Computed properties of Y2Nb3FeGe4 (C222)

Y2Nb3FeGe4 was derived from YTa2Ge2 (I4/mmm) by replacing 75% of the Ta by Nb in an ordered pattern, then replacing Ta by Fe.

How was it computed?
The geometry is from r2SCAN (VASP, 500 eV cutoff) under symmetry constraints. Values from PBEsol (GPAW) and the machine-learned potential PET-OMat-S follow a separate relaxation.

Computing times, on virtual CPUs of a shared Intel Xeon server
Method | k-points | One run
r2SCAN (VASP) | 6×6×6 | not given
r2SCAN (GPAW) | 6×6×6 | 12 min on 8 CPUs
PBEsol (GPAW) | 6×6×6 | 4.6 min on 8 CPUs
v2-sregTM (VASP) | 6×6×6 | not given
PET-OMat-S | n/a | under 1 s on 1 CPU
One run is the wall time to compute the 10-atom cell from scratch, at fixed geometry with those k-points, plus any analysis of its bands, orbitals and charges, which differs between methods.

r2SCAN tends to overstate a metal's moments. The density of states is a broadened average over interpolated bands, and can be 20% or more from the value at the Fermi level itself. The spins were started parallel, and another order may lie lower.

Where are the atoms?
{"space_group": "C222 (No. 21)", "abc_angstrom": [5.688, 11.774, 5.685], "angles": [90, 90, 90], "sites": [["Ge", "8l", 0.2437, 0.144, 0.2411], ["Y", "4k", 0.25, 0.25, 0.7477], ["Nb", "2b", 0, 0.5, 0], ["Nb", "2d", 0, 0, 0.5], ["Fe", "2a", 0, 0, 0], ["Nb", "2c", 0, 0.5, 0.5]]}

What does the calculation predict?
Property | Method and value
Formation energy (eV/atom) | r2SCAN gives −0.588, PBEsol gives −0.560, PET-OMat-S gives −0.512
Spin moment per atom (μB) | r2SCAN gives 0.28, PBEsol gives 0.23
Volume per atom (Å³) | r2SCAN gives 19.03, PBEsol gives 18.40, PET-OMat-S gives 19.16
Bulk modulus (GPa) | PET-OMat-S gives 104
Density of states at E_F (states/eV per atom) | r2SCAN gives 0.39, PBEsol gives 0.53

It has no band gap in r2SCAN.

What is known of its stability?
At 0 K, PET-OMat-S finds no imaginary vibration in a supercell of 80 atoms.